Crystal record: La4Pd2Zn2BC (I4/mmm)

This crystal was built from La2NiZnC (P4/mmm) by replacing 50% of the C by B in an ordered pattern, then replacing Ni by Pd.

Our DFT code relaxed the cell in PBEsol, with our DFT code's soft PAW datasets, plane waves to 420 eV, Gaussian smearing of 0.1 eV. A copy was also relaxed with the hybrid HSE06 (our DFT code), the machine-learned potential MACE-MPA-0 and r2SCAN (our DFT code).

Computing times, on virtual CPUs of a shared AMD EPYC server
Method | k-points | One run
PBEsol (our DFT code) | 7×7×7 | 57 s on 1 CPU
r2SCAN (our DFT code) | 7×7×7 | 59 s on 1 CPU
TM (VASP) | 7×7×7 | not given
HSE06 (our DFT code) | 7×7×7 | 1.8 min on 12 CPUs
MACE-MPA-0 | n/a | under 1 s on 1 CPU
One run is the wall time to compute the 10-atom cell from scratch, at fixed geometry with those k-points, plus any analysis of its bands, orbitals and charges, which differs between methods.

The formation energy's elemental references include diamond-cubic C. HSE06 tends to make a metal's bands too wide and its moments too large, so a GGA is often nearer to measurement. The density of states is a broadened average over interpolated bands, and can be 20% or more from the value at the Fermi level itself.

The crystal is tetragonal (I4/mmm). Its primitive cell in POSCAR format:
La4Pd2Zn2BC
1.0
5.2971 0 3.9956
0 5.2971 3.9956
-5.2971 0 3.9956
B C Pd Zn La
1 1 2 2 4
Direct
0.25 0 0.25
0.75 0 0.75
0.0067 0 0.0067
0.4933 0 0.4933
0 0.5 0.5
0.5 0.5 0
0.99 0.5201 0.99
0.51 0.4799 0.51
0.51 0 0.99
0.99 0 0.51

Property | PBEsol | HSE06 | MACE-MPA-0 | r2SCAN
Formation energy (eV/atom) | −0.245 | −0.342 | −0.303 | −0.331
Volume per atom (Å³) | 22.42 | 23.40 | 23.05 | 23.35
Bulk modulus (GPa) | n/a | 71 | n/a | 73
Density of states at E_F (states/eV per atom) | 0.66 | 0.46 | n/a | 0.57
Shear modulus (GPa) | n/a | 31 | n/a | 27
Debye temperature from elasticity (K) | n/a | 252 | n/a | 239

It has no band gap in PBEsol. It has none in HSE06 either. PBEsol in the program GPAW has no result, as it didn't converge within the allowed steps.

At 0 K, PBEsol finds it unstable, with imaginary vibration at the zone centre (down to 27i cm⁻¹), though r2SCAN finds no imaginary vibration at the zone centre.